Relaxed structures: InGaO3

In InGaO3, one Ga atom in 6 was replaced by Zn, Ge or Cd. All runs used one cell of 30 atoms, in which the atoms and the lattice relaxed.

Zn substituting for Ga in InGaO3 (P63/mmc), 1 in 6, spin-polarized, relaxed in PBE (VASP):
{"group": "P-62m", "cell": {"a": 5.854, "c": 12.232}, "sites": [["Ga", "2d", "1/3", "2/3", 0.5], ["Ga", "3f", 0, 0.333, 0], ["In", "6i", 0, 0.6656, 0.25], ["O", "2e", 0, 0, 0.3339], ["O", "3f", 0, 0.6661, 0], ["O", "3g", 0, 0.6531, 0.5], ["O", "4h", "1/3", "2/3", 0.3344], ["O", "6i", 0, 0.3326, 0.162], ["Zn", "1b", 0, 0, 0.5]]}

Ge substituting for Ga in InGaO3 (P63/mmc), 1 in 6, relaxed in PBE (VASP):
{"group": "P-62m", "cell": {"a": 5.869, "c": 12.214}, "sites": [["Ga", "2d", "1/3", "2/3", 0.5], ["Ga", "3f", 0, 0.3327, 0], ["Ge", "1b", 0, 0, 0.5], ["In", "6i", 0, 0.6652, 0.249], ["O", "2e", 0, 0, 0.3413], ["O", "3f", 0, 0.6657, 0], ["O", "3g", 0, 0.6805, 0.5], ["O", "4h", "1/3", "2/3", 0.3392], ["O", "6i", 0, 0.3313, 0.1641]]}

Cd substituting for Ga in InGaO3 (P63/mmc), 1 in 6, spin-polarized, relaxed in PBE (VASP):
{"group": "P-62m", "cell": {"a": 5.901, "c": 12.357}, "sites": [["Cd", "1b", 0, 0, 0.5], ["Ga", "2d", "1/3", "2/3", 0.5], ["Ga", "3f", 0, 0.333, 0], ["In", "6i", 0, 0.6627, 0.2458], ["O", "2e", 0, 0, 0.3235], ["O", "3f", 0, 0.6662, 0], ["O", "3g", 0, 0.6283, 0.5], ["O", "4h", "1/3", "2/3", 0.3306], ["O", "6i", 0, 0.3329, 0.1595]]}

Cd substituting for Ga in InGaO3 (P63/mmc), 1 in 6, spin-polarized, relaxed in r2SCAN (VASP):
{"group": "P-62m", "cell": {"a": 5.836, "c": 12.154}, "sites": [["Cd", "1b", 0, 0, 0.5], ["Ga", "2d", "1/3", "2/3", 0.5], ["Ga", "3f", 0, 0.3324, 0], ["In", "6i", 0, 0.6612, 0.2461], ["O", "2e", 0, 0, 0.3251], ["O", "3f", 0, 0.6652, 0], ["O", "3g", 0, 0.6308, 0.5], ["O", "4h", "1/3", "2/3", 0.3316], ["O", "6i", 0, 0.3308, 0.1603]]}
